Relaxed structures: B4N2PSb

Biaxial strain was applied to B4N2PSb in the (100) plane. Positive strain is tensile. Indices refer to the conventional cell of the ordered crystal (Cm). The atoms and the rest of the lattice relaxed, so that the only stress is the imposed one.

B4N2PSb (Cm), relaxed in r2SCAN+rVV10 (VASP):
{"group": "Cm", "cell": {"a": 13.342, "b": 2.666, "c": 5.348, "beta": 106.63}, "sites": [["B", "2a", 0.1762, 0.5, 0.1286], ["B", "2a", 0.1892, 0, 0.7565], ["B", "2a", 0.3214, 0.5, 0.2646], ["B", "2a", 0.3336, 0, 0.8699], ["N", "2a", 0.1568, 0, 0.9858], ["N", "2a", 0.3544, 0.5, 0.0244], ["P", "2a", 0.3876, 0, 0.5487], ["Sb", "2a", 0.0809, 0.5, 0.4215]]}

B4N2PSb (Cm), relaxed in rev-vdW-DF2 (VASP):
{"group": "Cm", "cell": {"a": 13.429, "b": 2.669, "c": 5.356, "beta": 107.47}, "sites": [["B", "2a", 0.1764, 0.5, 0.1251], ["B", "2a", 0.1896, 0, 0.753], ["B", "2a", 0.3208, 0.5, 0.2676], ["B", "2a", 0.3333, 0, 0.8737], ["N", "2a", 0.1568, 0, 0.9812], ["N", "2a", 0.3543, 0.5, 0.0295], ["P", "2a", 0.3891, 0, 0.5569], ["Sb", "2a", 0.0797, 0.5, 0.4131]]}

B4N2PSb (Cm), -1% biaxial strain in the (100) plane, relaxed in r2SCAN+rVV10 (VASP):
{"group": "Cm", "cell": {"a": 13.5, "b": 2.637, "c": 5.292, "beta": 107.05}, "sites": [["B", "2a", 0.1767, 0.5, 0.1283], ["B", "2a", 0.1897, 0, 0.7519], ["B", "2a", 0.3207, 0.5, 0.2676], ["B", "2a", 0.3327, 0, 0.8707], ["N", "2a", 0.1579, 0, 0.9831], ["N", "2a", 0.3534, 0.5, 0.0274], ["P", "2a", 0.3894, 0, 0.5567], ["Sb", "2a", 0.0795, 0.5, 0.4143]]}

B4N2PSb (Cm), -1% biaxial strain in the (100) plane, relaxed in rev-vdW-DF2 (VASP):
{"group": "Cm", "cell": {"a": 13.567, "b": 2.641, "c": 5.301, "beta": 107.74}, "sites": [["B", "2a", 0.1768, 0.5, 0.1251], ["B", "2a", 0.1901, 0, 0.7487], ["B", "2a", 0.3202, 0.5, 0.2706], ["B", "2a", 0.3327, 0, 0.8742], ["N", "2a", 0.1579, 0, 0.979], ["N", "2a", 0.3534, 0.5, 0.0319], ["P", "2a", 0.3904, 0, 0.5632], ["Sb", "2a", 0.0785, 0.5, 0.4072]]}

B4N2PSb (Cm), -2% biaxial strain in the (100) plane, relaxed in r2SCAN+rVV10 (VASP):
{"group": "Cm", "cell": {"a": 13.622, "b": 2.61, "c": 5.24, "beta": 107.37}, "sites": [["B", "2a", 0.1771, 0.5, 0.1284], ["B", "2a", 0.1901, 0, 0.7479], ["B", "2a", 0.3204, 0.5, 0.2707], ["B", "2a", 0.3322, 0, 0.8712], ["N", "2a", 0.1588, 0, 0.981], ["N", "2a", 0.3526, 0.5, 0.0299], ["P", "2a", 0.3906, 0, 0.5624], ["Sb", "2a", 0.0781, 0.5, 0.4084]]}

B4N2PSb (Cm), -2% biaxial strain in the (100) plane, relaxed in rev-vdW-DF2 (VASP):
{"group": "Cm", "cell": {"a": 13.681, "b": 2.615, "c": 5.249, "beta": 108.02}, "sites": [["B", "2a", 0.1773, 0.5, 0.1253], ["B", "2a", 0.1906, 0, 0.7449], ["B", "2a", 0.3199, 0.5, 0.2738], ["B", "2a", 0.3323, 0, 0.8747], ["N", "2a", 0.1587, 0, 0.9769], ["N", "2a", 0.3527, 0.5, 0.0343], ["P", "2a", 0.3916, 0, 0.5687], ["Sb", "2a", 0.077, 0.5, 0.4014]]}

B4N2PSb (Cm), -3% biaxial strain in the (100) plane, relaxed in r2SCAN+rVV10 (VASP):
{"group": "Cm", "cell": {"a": 13.738, "b": 2.583, "c": 5.187, "beta": 107.68}, "sites": [["B", "2a", 0.1775, 0.5, 0.1286], ["B", "2a", 0.1906, 0, 0.7442], ["B", "2a", 0.3201, 0.5, 0.274], ["B", "2a", 0.3319, 0, 0.8717], ["N", "2a", 0.1597, 0, 0.979], ["N", "2a", 0.3519, 0.5, 0.0322], ["P", "2a", 0.3917, 0, 0.5676], ["Sb", "2a", 0.0766, 0.5, 0.4026]]}

B4N2PSb (Cm), -3% biaxial strain in the (100) plane, relaxed in rev-vdW-DF2 (VASP):
{"group": "Cm", "cell": {"a": 13.787, "b": 2.588, "c": 5.197, "beta": 108.31}, "sites": [["B", "2a", 0.1777, 0.5, 0.1258], ["B", "2a", 0.1909, 0, 0.7412], ["B", "2a", 0.3198, 0.5, 0.2772], ["B", "2a", 0.332, 0, 0.8749], ["N", "2a", 0.1595, 0, 0.9752], ["N", "2a", 0.352, 0.5, 0.0363], ["P", "2a", 0.3928, 0, 0.5735], ["Sb", "2a", 0.0753, 0.5, 0.3958]]}

B4N2PSb (Cm), -3% biaxial strain in the (100) plane, other dimensions held, relaxed in r2SCAN+rVV10 (VASP):
{"group": "Cm", "cell": {"a": 13.329, "b": 2.583, "c": 5.188, "beta": 106.19}, "sites": [["B", "2a", 0.1767, 0.5, 0.1295], ["B", "2a", 0.1902, 0, 0.746], ["B", "2a", 0.3196, 0.5, 0.2714], ["B", "2a", 0.334, 0, 0.8714], ["N", "2a", 0.1576, 0, 0.981], ["N", "2a", 0.3546, 0.5, 0.0298], ["P", "2a", 0.3907, 0, 0.5594], ["Sb", "2a", 0.0765, 0.5, 0.4115]]}

B4N2PSb (Cm), -3% biaxial strain in the (100) plane, other dimensions held, relaxed in rev-vdW-DF2 (VASP):
{"group": "Cm", "cell": {"a": 13.404, "b": 2.588, "c": 5.196, "beta": 107.0}, "sites": [["B", "2a", 0.1768, 0.5, 0.1261], ["B", "2a", 0.1907, 0, 0.7426], ["B", "2a", 0.3192, 0.5, 0.2749], ["B", "2a", 0.334, 0, 0.8751], ["N", "2a", 0.1574, 0, 0.9764], ["N", "2a", 0.3545, 0.5, 0.0347], ["P", "2a", 0.3921, 0, 0.5666], ["Sb", "2a", 0.0753, 0.5, 0.4036]]}
